Crystal record: In4N2PSb (R3m)

This crystal was modelled from Al4N2PSb (R3m; itself made from AlSb by substitution) by replacing Al by In.

VASP relaxed the cell in r2SCAN+rVV10, with PBE PAW potentials (N, P, In_d, Sb), a 520 eV cutoff, Gaussian smearing of 0.1 eV. A copy was also relaxed with rev-vdW-DF2 (VASP).

Computing times, on virtual CPUs of a shared AMD EPYC server
Method | k-points | One run
r2SCAN+rVV10 (VASP) | 11×11×11 | 5.4 min on 16 CPUs
rev-vdW-DF2 (VASP) | 11×11×11 | 3.5 min on 8 CPUs
OFR2 (VASP) | 11×11×11 | 6.4 min on 8 CPUs
One run is the wall time to compute the 8-atom cell from scratch, at fixed geometry with those k-points, plus any analysis of its bands, orbitals and charges, which differs between methods.

A machine-learned potential finds that this structure, once disturbed, distorts and gains at least 15 meV per atom. The formation energy's elemental references include orthorhombic P. The density of states is a broadened average over interpolated bands, and can be 20% or more from the value at the Fermi level itself.

Property | Method and value
Formation energy (eV/atom) | r2SCAN+rVV10 gives 0.056, rev-vdW-DF2 gives 0.145
Volume per atom (Å³) | r2SCAN+rVV10 gives 21.66, rev-vdW-DF2 gives 21.95
Density of states at E_F (states/eV per atom) | r2SCAN+rVV10 gives 0.19, rev-vdW-DF2 gives 0.21

It has no band gap in r2SCAN+rVV10, and the states at the Fermi level are mainly Sb p, P p and In p.

In r2SCAN+rVV10 it is unstable against its elements.

{"space_group": "R3m (No. 160, hexagonal axes)", "abc_angstrom": [3.567, 3.567, 47.189], "angles": [90, 90, 120], "sites": [["N", "3a", 0, 0, 0.6928], ["N", "3a", 0, 0, 0.4199], ["In", "3a", 0, 0, 0.0116], ["In", "3a", 0, 0, 0.7391], ["In", "3a", 0, 0, 0.4671], ["In", "3a", 0, 0, 0.2607], ["P", "3a", 0, 0, 0.9573], ["Sb", "3a", 0, 0, 0.2015]]}